Relaxed structures: Sb4Se3Te3

In Sb4Se3Te3, one Se atom in 9 (6-fold site) was replaced by P, S or Bi. All runs used one cell of 30 atoms, in which the atoms and the lattice relaxed.

Sb4Se3Te3 (P-1), relaxed in PBE+D3(BJ) (VASP):
{"group": "P-1", "cell": {"a": 4.149, "b": 7.184, "c": 10.007, "alpha": 96.22, "beta": 101.78, "gamma": 90.2}, "sites": [["Sb", "2i", 0.0997, 0.7092, 0.2016], ["Sb", "2i", 0.4055, 0.8178, 0.8094], ["Se", "1a", 0, 0, 0], ["Se", "2i", 0.3224, 0.1079, 0.6407], ["Te", "1e", 0.5, 0.5, 0], ["Te", "2i", 0.1832, 0.3837, 0.3687]]}

P substituting for Se (6-fold site) in Sb4Se3Te3 (P-1), 1 in 9, relaxed in PBE+D3(BJ) (VASP):
{"group": "P-1", "cell": {"a": 8.188, "b": 9.926, "c": 11.021, "alpha": 103.86, "beta": 100.9, "gamma": 90.44}, "sites": [["P", "1a", 0, 0, 0], ["Sb", "2i", 0.0721, 0.1793, 0.2467], ["Sb", "2i", 0.1042, 0.794, 0.3954], ["Sb", "2i", 0.2195, 0.1933, 0.9371], ["Sb", "2i", 0.2493, 0.8168, 0.0724], ["Sb", "2i", 0.4108, 0.198, 0.5964], ["Sb", "2i", 0.4407, 0.7947, 0.7298], ["Se", "2i", 0.0357, 0.6391, 0.1402], ["Se", "2i", 0.2946, 0.3597, 0.1896], ["Se", "2i", 0.3323, 0.0003, 0.332], ["Se", "2i", 0.3683, 0.6339, 0.4746], ["Te", "1d", 0.5, 0, 0], ["Te", "2i", 0.1373, 0.3699, 0.5192], ["Te", "2i", 0.1671, 0.0004, 0.6654], ["Te", "2i", 0.1937, 0.6282, 0.8109], ["Te", "2i", 0.4737, 0.3696, 0.8591]]}

S substituting for Se (6-fold site) in Sb4Se3Te3 (P-1), 1 in 9, relaxed in PBE+D3(BJ) (VASP):
{"group": "P-1", "cell": {"a": 8.267, "b": 9.989, "c": 10.978, "alpha": 103.4, "beta": 100.91, "gamma": 90.51}, "sites": [["S", "1a", 0, 0, 0], ["Sb", "2i", 0.0756, 0.1868, 0.2549], ["Sb", "2i", 0.1054, 0.7978, 0.396], ["Sb", "2i", 0.2254, 0.1985, 0.9375], ["Sb", "2i", 0.2521, 0.8136, 0.0727], ["Sb", "2i", 0.4106, 0.1907, 0.5929], ["Sb", "2i", 0.4389, 0.7966, 0.7293], ["Se", "2i", 0.034, 0.6407, 0.1413], ["Se", "2i", 0.2979, 0.3597, 0.1903], ["Se", "2i", 0.3328, 0.0001, 0.3326], ["Se", "2i", 0.3678, 0.6391, 0.4743], ["Te", "1d", 0.5, 0, 0], ["Te", "2i", 0.1386, 0.3667, 0.5194], ["Te", "2i", 0.1669, 0.9996, 0.6662], ["Te", "2i", 0.1939, 0.6304, 0.8102], ["Te", "2i", 0.4734, 0.3643, 0.8585]]}

Bi substituting for Se (6-fold site) in Sb4Se3Te3 (P-1), 1 in 9, relaxed in PBE+D3(BJ) (VASP):
{"group": "P-1", "cell": {"a": 8.287, "b": 10.027, "c": 11.076, "alpha": 104.15, "beta": 100.65, "gamma": 90.22}, "sites": [["Bi", "1a", 0, 0, 0], ["Sb", "2i", 0.0776, 0.1967, 0.266], ["Sb", "2i", 0.1064, 0.7966, 0.3945], ["Sb", "2i", 0.2307, 0.2072, 0.9375], ["Sb", "2i", 0.2626, 0.8035, 0.0755], ["Sb", "2i", 0.4099, 0.1948, 0.596], ["Sb", "2i", 0.4402, 0.8015, 0.7281], ["Se", "2i", 0.0382, 0.6375, 0.1415], ["Se", "2i", 0.2996, 0.359, 0.197], ["Se", "2i", 0.3352, 0.9992, 0.3351], ["Se", "2i", 0.3688, 0.6411, 0.476], ["Te", "1d", 0.5, 0, 0], ["Te", "2i", 0.1382, 0.3765, 0.5342], ["Te", "2i", 0.1664, 0.0026, 0.6681], ["Te", "2i", 0.1968, 0.6303, 0.8092], ["Te", "2i", 0.4737, 0.3829, 0.8534]]}
